Relaxed structures from a DFT study of Ge on Ba's site in BaTiO3 (R3m)

They can include metastable forms and reference structures, such as a clean host or a free molecule. Learned potentials proposed many of the starting structures, and made any amorphous part.

A periodic cell (Ba11GeO36Ti12), relaxed in r2SCAN:
60
Lattice="-5.6797 6.5584 -4.6628 2.8399 8.198 4.6628 5.6797 6.5584 -4.6628" pbc="T T T"
Ba 0.001 9.873 -6.989
O -2.857 9.779 -6.87
O 2.866 9.768 -6.884
O -1.42 12.294 -6.859
O 1.429 12.29 -6.867
O 0.008 14.776 -6.859
O 1.468 17.271 -6.876
Ti 0.007 13.117 -6.005
Ti -2.803 8.228 -5.832
Ti 2.798 8.225 -5.841
Ba 2.85 11.486 -4.65
O -2.803 6.537 -4.555
O 2.807 6.532 -4.551
Ba 0 6.553 -4.64
O -1.412 9.022 -4.565
O 1.412 9.023 -4.569
O -4.259 9.074 -4.552
O 4.268 9.067 -4.558
Ba -2.842 11.481 -4.637
O -1.435 13.961 -4.556
O 1.452 13.972 -4.558
O 4.229 13.979 -4.552
O 2.84 16.418 -4.57
O 1.383 18.845 -4.561
O 0.006 11.432 -4.546
Ti 5.678 9.774 -3.591
Ti 2.831 14.72 -3.556
Ti 0.005 9.856 -3.538
Ba 0.007 3.301 -2.317
Ba -2.855 8.183 -2.322
Ba 2.87 8.188 -2.349
Ba 0 13.124 -2.317
Ba 5.675 13.103 -2.312
O -1.389 5.757 -2.22
O 1.396 5.766 -2.217
O 0.003 8.19 -2.222
O -1.451 10.704 -2.239
O 1.439 10.673 -2.235
O 4.219 10.689 -2.209
O 2.836 13.123 -2.244
O 1.369 15.603 -2.231
O 4.314 15.596 -2.228
O -2.836 13.231 -2.105
O -1.504 15.536 -2.097
Ti -0.002 6.536 -1.241
Ti 2.846 11.492 -1.217
Ti -2.849 11.421 -1.148
Ba -0.006 9.848 0.02
Ba 5.676 9.852 0.03
O 0 4.907 0.113
O 1.442 7.403 0.118
O 2.833 9.833 0.113
O -1.377 12.279 0.101
O 1.398 12.317 0.096
O 4.283 12.321 0.105
Ti 2.851 8.195 1.019
Ti -0.054 13.153 1.063
Ti 5.73 13.156 1.073
O 1.505 8.972 2.568
Ge 2.839 8.198 3.868

A periodic cell (Ba11GeO36Ti12, charge +2), relaxed in r2SCAN:
60
Lattice="-5.6797 6.5584 -4.6628 2.8399 8.198 4.6628 5.6797 6.5584 -4.6628" pbc="T T T"
O 2.781 9.887 -6.98
Ba 0.009 9.841 -6.946
O 1.393 12.323 -6.862
Ti 0.029 13.014 -5.905
Ti -2.735 8.338 -5.806
O -0.045 11.538 -4.658
O -3.192 6.582 -4.622
Ba -0.003 6.561 -4.637
O 2.778 6.555 -4.616
O -1.487 9.003 -4.6
O 1.354 9.051 -4.578
O 4.223 9.055 -4.611
Ba 2.839 11.449 -4.601
Ba -2.835 11.483 -4.612
O 1.451 13.999 -4.592
O 4.211 14.002 -4.589
Ba -0.005 16.369 -4.622
O 2.838 16.467 -4.576
Ti 2.959 4.976 -3.532
Ti 5.653 9.627 -3.528
Ti 2.881 14.698 -3.516
Ti -2.745 4.854 -3.354
Ti 0.105 9.767 -3.415
Ba 0.177 13.016 -2.471
Ba 0.004 3.261 -2.257
O 2.767 3.262 -2.258
O 4.209 5.739 -2.258
O -1.475 5.786 -2.319
Ba -2.881 8.186 -2.311
Ba 2.862 8.181 -2.332
O 5.647 8.245 -2.254
O -0.048 8.265 -2.291
O 1.381 10.649 -2.287
O 2.843 13.129 -2.276
Ba 5.68 13.108 -2.293
O 1.348 5.796 -2.246
O 4.195 10.688 -2.224
O 7.089 10.73 -2.246
O -1.5 10.77 -2.221
O 1.3 15.589 -2.215
O 4.235 15.607 -2.245
Ti -2.917 11.331 -1.154
Ti 5.722 16.268 -1.167
Ti 0.044 6.47 -1.125
Ti 2.954 11.51 -1.148
Ge -1.903 14.218 -0.739
O -0.059 5.003 0.012
Ba -0.024 9.858 0.015
O 1.378 2.565 0.096
O 1.397 7.394 0.089
O 2.816 9.862 0.112
O 4.185 12.304 0.055
O 6.981 12.275 0.109
O 1.287 12.372 0.057
O -1.609 12.601 0.057
O 4.165 7.441 0.164
Ti 2.772 8.248 1.057
O 1.303 9.08 2.357
O 4.068 8.931 2.642
O 2.811 6.758 2.66

A periodic cell (Ba11GeO36Ti12, charge +1, atomic moments summing to 0.8 μB), relaxed in r2SCAN:
60
Lattice="-5.6797 6.5584 -4.6628 2.8399 8.198 4.6628 5.6797 6.5584 -4.6628" pbc="T T T"
O -2.826 9.836 -6.955
Ba -0.078 9.859 -6.968
O 1.424 17.192 -6.954
O 2.858 9.816 -6.937
O -1.38 12.288 -6.895
O 1.46 12.266 -6.931
O 0.029 14.708 -6.903
Ti -0.035 13.127 -5.957
Ti 2.621 8.327 -5.886
Ti -3.006 8.143 -5.753
Ge 4.837 7.043 -4.974
O -2.787 6.533 -4.603
O 3.092 6.54 -4.607
Ba -0.035 6.564 -4.628
O 4.395 8.808 -4.618
O -4.195 8.988 -4.631
O -1.369 9.013 -4.584
O 1.48 8.985 -4.616
O 0.032 11.427 -4.579
Ba 2.823 11.506 -4.611
O -1.419 13.932 -4.593
O 1.463 13.922 -4.594
O 2.869 16.349 -4.587
O 1.46 18.804 -4.635
Ti -2.991 5.007 -3.527
Ti -0.13 9.903 -3.489
Ti 2.712 14.807 -3.513
Ti 2.749 4.832 -3.393
Ti 5.707 9.939 -3.391
Ba -0.029 3.299 -2.303
O -1.387 5.738 -2.271
O 1.487 5.726 -2.331
Ba -2.863 8.22 -2.292
Ba 2.822 8.204 -2.286
O -1.371 10.627 -2.29
O 4.308 10.591 -2.326
O -2.82 13.06 -2.258
Ba -0.034 13.134 -2.31
O 2.871 13.06 -2.252
Ba 5.647 13.123 -2.3
O 1.472 15.537 -2.307
O -1.368 15.578 -2.259
O 4.31 15.563 -2.264
O 0.037 8.141 -2.246
O 1.471 10.651 -2.242
Ti -0.118 6.606 -1.171
Ti 2.719 11.537 -1.157
Ti -2.889 11.632 -1.085
Ba 2.826 4.92 0.035
O -1.367 7.331 0.031
Ba -0.026 9.835 0.01
Ba 5.659 9.837 0.042
O 1.45 12.28 0.033
O 0.013 4.828 0.063
O 1.459 7.388 0.115
O 2.846 9.798 0.12
O -1.382 12.27 0.064
O 4.325 12.331 0.068
Ti 2.869 8.172 1.084
O 1.544 8.947 2.571

A periodic cell (Ba11GeO36Ti12), relaxed in r2SCAN:
60
Lattice="-5.6797 6.5584 -4.6628 2.8399 8.198 4.6628 5.6797 6.5584 -4.6628" pbc="T T T"
Ba -0.03 9.882 -6.958
O 2.895 9.819 -6.912
O -2.782 9.855 -6.935
O -1.358 12.301 -6.858
O 1.495 12.28 -6.896
O 0.059 14.739 -6.86
O 1.469 17.206 -6.927
Ti -0.036 13.159 -5.902
Ti 2.714 8.298 -5.836
Ti -2.971 8.179 -5.746
Ge 5.017 6.957 -4.893
O -2.746 6.553 -4.582
Ba 0.005 6.578 -4.598
O 3.082 6.556 -4.594
O 4.409 8.867 -4.59
O -4.154 9.035 -4.61
O -1.332 9.034 -4.568
O 1.514 8.998 -4.603
O 0.067 11.44 -4.556
Ba -2.831 11.508 -4.609
Ba 2.852 11.513 -4.597
O -1.375 13.942 -4.575
O 1.496 13.936 -4.561
Ba 0 16.41 -4.605
O 2.901 16.356 -4.564
O 1.479 18.796 -4.625
Ti -2.99 5.024 -3.502
Ti -0.086 9.908 -3.469
Ti 2.75 14.82 -3.481
Ti 2.783 4.886 -3.405
Ti 5.69 9.924 -3.413
Ba -0.003 3.3 -2.281
O 1.517 5.734 -2.31
Ba -2.844 8.226 -2.278
Ba 2.854 8.207 -2.274
O -1.337 10.634 -2.272
O 4.336 10.611 -2.306
O -2.787 13.057 -2.265
Ba 5.686 13.139 -2.278
Ba -0.021 13.151 -2.28
O -1.315 15.607 -2.261
O 1.511 15.558 -2.278
O -1.345 5.754 -2.242
O 0.072 8.161 -2.233
O 1.506 10.664 -2.227
O 2.903 13.081 -2.232
O 4.345 15.577 -2.239
Ti -0.084 6.621 -1.151
Ti -2.891 11.617 -1.105
Ti 2.744 11.555 -1.128
O -1.33 7.345 0.048
Ba 0.002 9.849 0.038
O 0.049 4.854 0.079
O 1.494 7.407 0.129
O 2.881 9.814 0.127
O -1.345 12.277 0.088
O 1.484 12.292 0.052
O 4.35 12.337 0.082
Ti 2.863 8.207 1.138
O 1.569 8.966 2.546

A periodic cell (Ba25GeO78Ti26, charge +2), relaxed in r2SCAN:
130
Lattice="-2.8399 11.4772 -4.6628 -8.5196 -1.6396 -9.3255 -5.6797 6.5584 9.3255" pbc="T T T"
O -9.925 4.112 -11.558
O -9.899 8.997 -11.526
Ti -11.32 9.815 -10.65
Ba -8.514 8.18 -9.298
O -8.551 3.133 -9.223
O -9.948 5.721 -9.201
O -11.334 8.147 -9.212
O -12.813 10.684 -9.214
O -9.899 10.662 -9.222
O -7.101 10.667 -9.221
O -14.198 13.101 -9.231
Ti -8.351 1.57 -8.209
Ti -11.349 6.557 -8.233
Ti -8.563 11.47 -8.234
Ba -8.518 4.886 -6.993
Ba -11.362 9.843 -7.001
Ba -5.751 9.793 -7
O -8.478 -0.018 -6.859
O -9.999 2.413 -6.939
O -7.092 2.467 -6.878
O -11.371 4.872 -6.864
O -5.67 4.89 -6.88
O -12.817 7.405 -6.903
O -9.929 7.377 -6.873
O -7.142 7.381 -6.882
O -8.538 9.806 -6.884
O -12.775 12.322 -6.891
O -9.976 12.314 -6.903
Ti -11.327 3.228 -5.919
Ti -5.658 3.274 -5.906
Ti -8.547 8.178 -5.903
Ti -11.408 13.133 -5.897
O -5.108 11.345 -4.754
Ba -5.716 6.521 -4.657
Ba -11.344 6.559 -4.656
Ba -14.191 11.497 -4.656
Ba -8.518 1.628 -4.645
O -5.671 1.612 -4.553
O -9.918 4.094 -4.576
O -4.239 4.11 -4.558
O -12.754 9.034 -4.582
O -7.003 9.115 -4.558
O -11.346 11.439 -4.563
Ba -8.558 11.461 -4.646
O -12.769 13.934 -4.559
O -9.85 13.947 -4.561
O -7.146 4.111 -4.546
O -8.527 6.54 -4.544
O -9.956 9.018 -4.547
O -15.566 13.904 -4.529
O -4.268 8.818 -4.443
Ti -8.553 4.893 -3.581
Ti -2.835 4.928 -3.579
Ti -11.365 9.841 -3.579
Ti -14.264 14.797 -3.586
Ti -5.551 9.724 -3.538
Ba -11.409 3.306 -2.253
Ba -5.74 3.297 -2.323
Ba -8.509 8.201 -2.332
Ba -2.797 8.193 -2.285
Ba -14.187 8.267 -2.346
O -7.078 10.731 -2.283
Ba -11.368 13.11 -2.327
Ba -5.592 13.068 -2.349
O -4.26 0.83 -2.194
O -8.54 3.269 -2.226
O -2.855 3.288 -2.21
O -10.093 5.73 -2.238
O -7.091 5.766 -2.204
O -4.293 5.768 -2.244
O -11.418 8.109 -2.227
O -5.69 8.196 -2.212
O -4.221 10.632 -2.192
O -12.791 10.66 -2.233
O -9.891 10.663 -2.231
O -14.182 13.063 -2.198
O -8.5 13.102 -2.236
O -12.722 15.582 -2.205
O -13.146 5.761 -1.781
Ti -8.465 11.488 -1.276
Ti -3.002 1.738 -1.237
Ti -5.67 6.543 -1.241
Ti -14.191 11.489 -1.246
Ti -11.323 6.604 -1.099
O -1.02 2.041 -0.097
Ba -8.528 4.91 0.012
Ba -2.833 4.951 0.029
Ba -5.651 9.849 0.008
Ba -11.316 9.873 -0.004
Ba -8.514 14.724 0.014
O -4.119 2.391 0.114
O -11.297 4.889 0.133
O -5.635 4.865 0.093
O -9.898 7.367 0.062
O -7.105 7.382 0.123
O -4.225 7.376 0.104
O -8.488 9.795 0.087
O -12.753 12.277 0.115
O -9.956 12.322 0.118
O -7.077 12.317 0.096
O -11.355 14.716 0.092
O -12.606 7.478 0.214
Ti -8.462 8.218 1.093
Ti -11.358 13.107 1.081
Ti -5.661 13.13 1.066
Ti -5.754 3.324 1.185
Ba -5.66 6.561 2.323
Ba -8.514 11.502 2.33
O -7.079 4.088 2.391
Ba -11.329 6.529 2.372
O -8.502 6.514 2.446
O -9.97 9.029 2.423
O -7.092 9.029 2.426
O -5.706 11.471 2.44
O -9.909 14.035 2.446
O -7.19 14.082 2.435
O -4.243 4.104 2.451
O -8.732 16.693 2.877
Ti -8.562 4.921 3.442
Ti -5.669 9.865 3.404
Ti -8.555 14.738 3.552
Ba -8.544 8.21 4.649
O -5.648 8.173 4.748
O -8.502 13.094 4.731
O -7.053 5.705 4.755
O -7.137 10.667 4.771
O -4.289 5.748 4.9
Ti -5.727 6.583 5.669
O -7.186 7.426 6.937
Ge -6.256 6.893 8.421

A periodic cell (Ba25GeO78Ti26), relaxed in r2SCAN:
130
Lattice="-2.8399 11.4772 -4.6628 -8.5196 -1.6396 -9.3255 -5.6797 6.5584 9.3255" pbc="T T T"
O -9.924 4.11 -11.564
O -9.93 9.01 -11.539
Ti -11.359 9.831 -10.678
Ba -8.523 8.193 -9.318
O -8.519 3.247 -9.222
O -9.962 5.746 -9.222
O -11.359 8.161 -9.226
O -12.816 10.675 -9.228
O -9.901 10.68 -9.229
O -7.114 10.673 -9.226
O -14.205 13.096 -9.222
Ti -8.518 1.569 -8.271
Ti -11.353 6.564 -8.246
Ti -8.528 11.468 -8.249
Ba -8.52 4.904 -6.994
Ba -11.351 9.838 -7.007
Ba -5.686 9.833 -6.982
O -8.518 0.006 -6.876
O -9.966 2.469 -6.884
O -7.061 2.478 -6.882
O -11.364 4.887 -6.884
O -5.67 4.9 -6.889
O -12.81 7.396 -6.889
O -9.915 7.391 -6.886
O -7.12 7.39 -6.893
O -8.516 9.814 -6.896
O -12.752 12.309 -6.895
O -9.953 12.313 -6.887
Ti -11.341 3.26 -5.917
Ti -5.684 3.268 -5.911
Ti -8.505 8.2 -5.9
Ti -11.365 13.119 -5.9
Ba -8.514 1.632 -4.654
Ba -11.339 6.562 -4.658
Ba -5.691 6.559 -4.656
Ba -14.184 11.484 -4.651
Ba -8.523 11.463 -4.655
O -5.669 1.621 -4.555
O -9.913 4.108 -4.557
O -7.12 4.111 -4.558
O -4.222 4.121 -4.551
O -8.52 6.528 -4.557
O -12.757 9.027 -4.568
O -9.965 9.025 -4.558
O -7.076 9.03 -4.562
O -4.298 8.99 -4.566
O -11.358 11.444 -4.563
O -5.722 11.457 -4.567
O -15.58 13.909 -4.567
O -12.797 13.946 -4.561
O -9.902 13.945 -4.556
Ti -8.512 4.909 -3.577
Ti -2.832 4.91 -3.563
Ti -11.361 9.837 -3.577
Ti -5.621 9.87 -3.607
Ti -14.257 14.784 -3.604
Ba -11.35 3.272 -2.315
Ba -5.678 3.275 -2.322
Ba -14.195 8.21 -2.315
Ba -8.504 8.2 -2.332
Ba -2.836 8.223 -2.333
Ba -11.374 13.115 -2.33
Ba -5.656 13.099 -2.336
O -4.181 0.835 -2.231
O -2.811 3.227 -2.24
O -8.516 3.253 -2.228
O -10.005 5.746 -2.233
O -7.08 5.745 -2.226
O -4.274 5.742 -2.233
O -11.383 8.131 -2.237
O -5.677 8.153 -2.222
O -4.269 10.65 -2.214
O -12.802 10.661 -2.235
O -9.923 10.66 -2.228
O -7.135 10.673 -2.219
O -14.199 13.073 -2.218
O -8.52 13.091 -2.231
O -12.747 15.593 -2.225
O -12.868 5.689 -2.092
Ti -5.669 6.561 -1.251
Ti -2.872 1.658 -1.171
Ti -11.321 6.576 -1.173
Ti -14.204 11.471 -1.242
Ti -8.516 11.471 -1.248
Ba -8.513 4.906 0.006
Ba -2.828 4.928 0.013
Ba -11.369 9.846 0.006
Ba -5.678 9.834 0
Ba -8.52 14.738 0.011
O -4.259 2.459 0.087
O -1.423 2.506 0.094
O -11.313 4.895 0.097
O -5.669 4.876 0.108
O -12.772 7.424 0.095
O -9.933 7.38 0.088
O -7.132 7.387 0.109
O -4.239 7.386 0.104
O -8.527 9.802 0.108
O -12.753 12.311 0.104
O -9.965 12.315 0.108
O -7.085 12.31 0.107
O -11.357 14.734 0.099
Ti -5.685 3.281 1.105
Ti -8.511 8.201 1.102
Ti -11.363 13.115 1.084
Ti -5.67 13.113 1.071
Ba -11.382 6.544 2.324
Ba -5.674 6.554 2.314
Ba -8.526 11.48 2.337
O -7.114 4.11 2.43
O -4.238 4.102 2.435
O -8.518 6.534 2.432
O -9.954 9.025 2.434
O -7.08 9.031 2.434
O -5.688 11.46 2.433
O -9.898 13.994 2.429
O -7.146 13.993 2.433
O -8.521 16.508 2.571
Ti -8.54 4.91 3.411
Ti -5.674 9.854 3.413
Ti -8.519 14.713 3.492
Ba -8.533 8.204 4.673
O -8.519 13.114 4.749
O -7.075 5.756 4.777
O -4.282 5.751 4.781
O -5.681 8.182 4.774
O -7.124 10.681 4.763
Ti -5.677 6.56 5.681
O -7.006 7.33 7.236
Ge -5.677 6.557 8.542

A periodic cell (Ba25GeO78Ti26, charge +1, atomic moments summing to 0.7 μB), relaxed in r2SCAN:
130
Lattice="-2.8399 11.4772 -4.6628 -8.5196 -1.6396 -9.3255 -5.6797 6.5584 9.3255" pbc="T T T"
O -9.935 4.096 -11.549
O -9.923 9.006 -11.545
Ti -11.359 9.838 -10.66
Ba -8.544 8.18 -9.319
O -8.514 3.241 -9.211
O -9.97 5.732 -9.203
O -11.354 8.15 -9.202
O -12.811 10.683 -9.211
O -9.915 10.675 -9.224
O -7.127 10.654 -9.237
O -14.214 13.089 -9.209
Ti -8.522 1.542 -8.272
Ti -11.366 6.55 -8.238
Ti -8.578 11.476 -8.231
Ba -8.539 4.878 -6.977
Ba -11.37 9.836 -6.988
Ba -5.812 9.765 -7.034
O -8.518 0.007 -6.88
O -9.981 2.466 -6.865
O -7.056 2.472 -6.871
O -11.388 4.873 -6.865
O -5.666 4.899 -6.884
O -12.824 7.39 -6.868
O -9.928 7.371 -6.878
O -7.13 7.357 -6.897
O -8.54 9.787 -6.884
O -12.769 12.308 -6.881
O -9.961 12.298 -6.888
Ti -11.361 3.244 -5.902
Ti -5.701 3.266 -5.895
Ti -8.572 8.166 -5.888
Ti -11.417 13.114 -5.876
Ge -3.631 11.03 -5.215
Ba -8.528 1.643 -4.642
Ba -11.378 6.541 -4.641
O -8.527 6.538 -4.551
Ba -5.718 6.526 -4.627
O -9.957 9.007 -4.558
O -7.042 9.043 -4.562
O -4.169 9.258 -4.596
Ba -14.189 11.472 -4.625
Ba -8.57 11.459 -4.636
O -5.441 11.453 -4.61
O -12.782 13.937 -4.558
O -5.676 1.611 -4.542
O -9.931 4.11 -4.543
O -7.13 4.116 -4.547
O -4.232 4.129 -4.525
O -12.763 9.017 -4.549
O -11.359 11.436 -4.55
O -15.554 13.889 -4.55
O -9.889 13.955 -4.534
Ti -8.572 4.913 -3.55
Ti -11.387 9.796 -3.555
Ti -14.286 14.798 -3.598
Ti -2.844 4.874 -3.527
Ti -5.798 9.769 -3.386
O -2.824 3.236 -2.252
Ba -11.396 3.284 -2.284
Ba -5.726 3.263 -2.309
O -12.719 5.77 -2.284
Ba -14.209 8.157 -2.284
Ba -8.571 8.165 -2.284
O -5.651 8.211 -2.289
Ba -2.835 8.216 -2.311
O -7.07 10.673 -2.294
Ba -11.416 13.113 -2.317
Ba -5.662 13.101 -2.321
O -4.198 0.813 -2.206
O -8.524 3.25 -2.217
O -9.951 5.742 -2.226
O -7.06 5.768 -2.199
O -4.288 5.753 -2.201
O -11.355 8.177 -2.228
O -12.799 10.643 -2.227
O -9.894 10.678 -2.208
O -4.248 10.661 -2.162
O -14.202 13.052 -2.192
O -8.516 13.096 -2.22
O -12.736 15.595 -2.215
Ti -11.44 6.514 -1.228
Ti -5.681 6.483 -1.17
Ti -14.216 11.438 -1.232
Ti -8.604 11.52 -1.166
Ti -2.955 1.701 -1.141
Ba -8.552 4.918 0.017
Ba -2.828 4.922 0.045
Ba -11.381 9.813 0.02
Ba -5.68 9.836 0.044
Ba -8.538 14.754 0.042
O -4.238 2.408 0.085
O -1.421 2.529 0.1
O -11.324 4.891 0.083
O -5.666 4.899 0.097
O -12.772 7.405 0.075
O -9.893 7.403 0.135
O -7.104 7.399 0.113
O -4.252 7.391 0.11
O -8.501 9.82 0.098
O -12.744 12.291 0.124
O -9.931 12.289 0.091
O -7.078 12.304 0.106
O -11.36 14.694 0.107
Ti -8.528 8.206 1.099
Ti -11.412 13.1 1.125
Ti -5.67 13.107 1.078
Ti -5.763 3.299 1.191
Ba -11.388 6.547 2.314
O -7.086 4.088 2.421
O -4.25 4.091 2.433
Ba -5.686 6.563 2.37
Ba -8.531 11.457 2.357
O -7.162 13.995 2.435
O -8.503 6.515 2.455
O -9.95 9.029 2.456
O -7.083 9.036 2.461
O -5.699 11.456 2.453
O -9.922 13.985 2.465
O -8.579 16.53 2.647
Ti -5.69 9.843 3.429
Ti -8.578 4.938 3.452
Ti -8.517 14.645 3.513
Ba -8.547 8.185 4.686
O -7.095 5.735 4.822
O -4.325 5.715 4.812
O -5.737 8.169 4.809
O -7.145 10.699 4.782
O -8.561 13.152 4.767
Ti -5.687 6.558 5.762
O -7.009 7.263 7.302

A periodic cell (Ba11GeO36Ti12, charge +2), relaxed in r2SCAN:
60
Lattice="-5.6797 6.5584 -4.6628 2.8399 8.198 4.6628 5.6797 6.5584 -4.6628" pbc="T T T"
O -2.76 9.892 -6.991
Ba 0.001 9.89 -7.003
O 1.465 12.308 -6.955
O -1.368 12.326 -6.872
O 0.045 14.79 -6.931
Ti 0.038 13.13 -6.042
Ti 2.752 8.327 -5.863
O -2.773 6.582 -4.665
Ba 0.012 6.563 -4.662
Ba 2.846 11.516 -4.687
O 1.626 19.151 -4.655
O 3.203 6.57 -4.642
O 1.484 8.987 -4.626
O -4.202 9.056 -4.647
O -1.34 9.052 -4.591
O 4.299 9.106 -4.603
O 0.072 11.435 -4.585
Ba -2.826 11.501 -4.647
O -1.398 13.975 -4.576
O 1.487 13.999 -4.615
O 2.872 16.47 -4.627
Ti 5.669 9.762 -3.629
Ti -0.029 9.871 -3.581
Ti 2.732 14.74 -3.478
Ti 2.747 4.868 -3.372
Ba 5.525 13.01 -2.476
Ba -2.844 8.177 -2.365
Ba 2.888 8.197 -2.353
O -2.772 3.252 -2.295
Ba 0 3.289 -2.32
O -1.343 5.776 -2.284
O 1.498 5.77 -2.336
O 0.058 8.188 -2.263
O -1.389 10.708 -2.298
O 1.476 10.68 -2.257
O 4.239 10.682 -2.258
Ba 0.002 13.135 -2.336
O 2.847 13.144 -2.319
O 1.506 15.602 -2.319
O 4.394 15.582 -2.257
O -1.291 15.662 -2.325
O -4.162 10.758 -2.239
O -2.802 13.331 -2.046
Ti -0.093 6.619 -1.214
Ti -2.765 11.337 -1.178
Ti 2.808 11.455 -1.243
Ti -0.102 16.325 -1.142
Ge 7.592 14.22 -0.773
O 0.057 4.887 0.046
O -1.37 7.395 -0.005
Ba 0.036 9.826 0.01
Ba 5.699 9.878 -0.014
O 1.457 12.346 0.047
O 4.389 12.383 0.041
O 1.512 7.42 0.134
O 2.856 9.876 0.081
O -1.298 12.279 0.055
Ti 2.925 8.239 1.017
Ti -0.034 13.136 1.028
O 1.611 8.944 2.626

A periodic cell (Ba25GeO78Ti26, charge +2), relaxed in r2SCAN:
130
Lattice="-2.8399 11.4772 -4.6628 -8.5196 -1.6396 -9.3255 -5.6797 6.5584 9.3255" pbc="T T T"
O -9.942 4.105 -11.555
O -9.943 9.011 -11.568
Ti -11.388 9.85 -10.652
Ba -8.587 8.185 -9.323
O -7.108 10.632 -9.284
O -8.523 3.251 -9.221
O -9.982 5.738 -9.211
O -11.366 8.159 -9.207
O -12.812 10.687 -9.224
O -9.923 10.683 -9.237
O -14.222 13.096 -9.216
Ti -8.539 1.556 -8.276
Ti -11.392 6.555 -8.234
Ti -8.661 11.525 -8.184
Ba -5.897 9.736 -7.098
Ba -8.554 4.882 -6.977
Ba -11.394 9.847 -6.988
O -8.538 0.003 -6.895
O -9.991 2.473 -6.873
O -7.068 2.478 -6.877
O -11.396 4.887 -6.875
O -5.668 4.906 -6.894
O -7.117 7.346 -6.928
O -9.931 7.378 -6.878
O -8.548 9.783 -6.898
O -12.761 12.31 -6.887
O -9.922 12.281 -6.923
Ti -11.374 3.255 -5.909
Ti -5.711 3.273 -5.903
Ti -8.626 8.191 -5.856
Ti -11.467 13.159 -5.84
Ge -3.816 10.926 -5.383
Ba -8.552 1.659 -4.649
O -7.137 4.125 -4.55
O -8.526 6.549 -4.56
Ba -5.729 6.533 -4.624
Ba -11.375 6.556 -4.647
O -12.759 9.025 -4.554
O -9.937 9.006 -4.574
O -7.008 9.067 -4.582
O -4.106 9.307 -4.58
O -11.351 11.43 -4.554
Ba -14.188 11.47 -4.621
Ba -8.575 11.47 -4.626
O -5.378 11.48 -4.6
O -15.547 13.886 -4.557
O -12.765 13.927 -4.591
O -9.9 13.952 -4.553
O -5.678 1.615 -4.547
O -9.937 4.121 -4.548
O -4.238 4.136 -4.534
Ti -8.571 4.924 -3.556
Ti -14.324 14.817 -3.578
Ti -2.858 4.864 -3.521
Ti -11.409 9.822 -3.54
Ti -5.817 9.765 -3.326
Ba -11.391 3.297 -2.294
Ba -5.745 3.274 -2.302
O -2.828 3.251 -2.267
O -12.718 5.781 -2.307
Ba -14.203 8.182 -2.286
Ba -8.576 8.17 -2.282
O -5.654 8.22 -2.299
Ba -2.843 8.214 -2.292
O -7.073 10.68 -2.307
Ba -11.438 13.119 -2.305
Ba -5.68 13.119 -2.31
O -4.167 0.805 -2.21
O -8.526 3.246 -2.224
O -9.956 5.748 -2.226
O -7.074 5.77 -2.212
O -4.288 5.756 -2.215
O -11.355 8.182 -2.232
O -12.803 10.649 -2.241
O -9.902 10.681 -2.221
O -4.265 10.666 -2.165
O -14.212 13.06 -2.201
O -8.525 13.118 -2.242
O -12.757 15.592 -2.24
Ti -11.442 6.526 -1.238
Ti -14.239 11.449 -1.226
Ti -2.978 1.757 -1.129
Ti -5.691 6.438 -1.147
Ti -8.647 11.519 -1.13
Ba -8.566 4.927 0.025
Ba -11.397 9.816 0.02
Ba -8.559 14.76 0.047
O -4.231 2.404 0.064
O -1.436 2.545 0.089
O -11.35 4.886 0.076
O -5.679 4.92 0.074
Ba -2.846 4.935 0.053
O -12.796 7.4 0.067
O -9.907 7.407 0.13
O -7.12 7.407 0.102
O -4.261 7.399 0.103
O -8.512 9.832 0.083
Ba -5.693 9.839 0.052
O -12.756 12.289 0.112
O -9.925 12.287 0.072
O -7.086 12.313 0.094
O -11.37 14.692 0.088
Ti -8.539 8.199 1.097
Ti -11.479 13.115 1.15
Ti -5.682 13.112 1.068
Ti -5.819 3.279 1.251
Ba -11.414 6.563 2.317
O -7.081 4.084 2.396
O -4.257 4.1 2.423
O -8.51 6.524 2.439
Ba -5.706 6.562 2.356
Ba -8.543 11.454 2.352
O -5.706 11.466 2.444
O -7.15 13.996 2.424
O -9.961 9.036 2.451
O -7.092 9.045 2.453
O -4.31 9.035 2.45
O -9.913 14.026 2.475
O -8.538 16.572 2.674
Ti -5.704 9.852 3.419
Ti -8.661 4.965 3.478
Ti -8.488 14.604 3.526
Ba -8.564 8.187 4.677
O -4.316 5.722 4.793
O -7.086 5.75 4.844
O -5.738 8.191 4.793
O -7.15 10.707 4.777
O -8.563 13.163 4.759
Ti -5.657 6.59 5.722
O -6.952 7.284 7.331

A periodic cell (Ba11GeO36Ti12, charge +2), relaxed in r2SCAN:
60
Lattice="-5.6797 6.5584 -4.6628 2.8399 8.198 4.6628 5.6797 6.5584 -4.6628" pbc="T T T"
O -2.883 9.797 -6.866
Ba -0.03 9.88 -6.948
O -1.413 12.313 -6.902
O 1.425 12.291 -6.899
O 2.867 9.792 -6.847
O 0.032 14.78 -6.824
Ti 0.033 13.112 -6.019
Ti -2.777 8.283 -5.776
O 4.692 8.404 -4.751
Ba 2.85 11.487 -4.669
O -2.83 6.524 -4.563
O -1.37 9.005 -4.596
O 1.526 8.984 -4.575
O 0.017 11.422 -4.571
O 1.441 13.941 -4.568
O 4.217 13.968 -4.555
O 2.82 16.429 -4.626
O -4.099 9.1 -4.462
O -1.462 13.941 -4.483
O 1.374 18.732 -4.516
Ti 5.898 9.814 -3.493
Ti -0.045 9.958 -3.463
Ti 2.796 14.656 -3.537
Ba -0.001 3.378 -2.377
Ba 2.921 8.16 -2.422
Ba 5.636 13.071 -2.358
O -1.403 5.767 -2.252
O 1.395 5.784 -2.306
Ba -2.807 8.182 -2.283
O 4.157 10.644 -2.303
O 1.39 10.676 -2.273
O 7.095 10.734 -2.264
O -1.468 10.752 -2.297
O 2.807 13.124 -2.273
Ba -0.064 13.178 -2.274
O 1.296 15.596 -2.256
O 4.209 15.615 -2.258
O 0.006 8.186 -2.231
Ti 0.004 6.573 -1.304
Ti 2.844 11.469 -1.254
Ti 5.49 16.43 -1.231
Ti -2.844 11.446 -0.986
Ba 2.866 4.947 -0.023
O 2.825 9.811 0.016
Ba 5.655 9.826 0.046
Ba -0.029 9.851 0.007
O 4.278 12.293 0.039
O 5.802 14.633 -0.045
Ba 2.821 14.75 -0.003
O -0.042 4.752 0.067
O 1.44 7.317 0.058
O -1.415 12.227 0.103
O 1.366 12.314 0.075
Ti 2.781 8.22 0.923
Ti 5.729 13.123 1.044
Ti -0.048 13.174 1.066
O 1.346 9.01 2.27
O 3.988 9.102 2.71
O 2.691 6.917 2.886
Ge 2.476 8.606 3.63
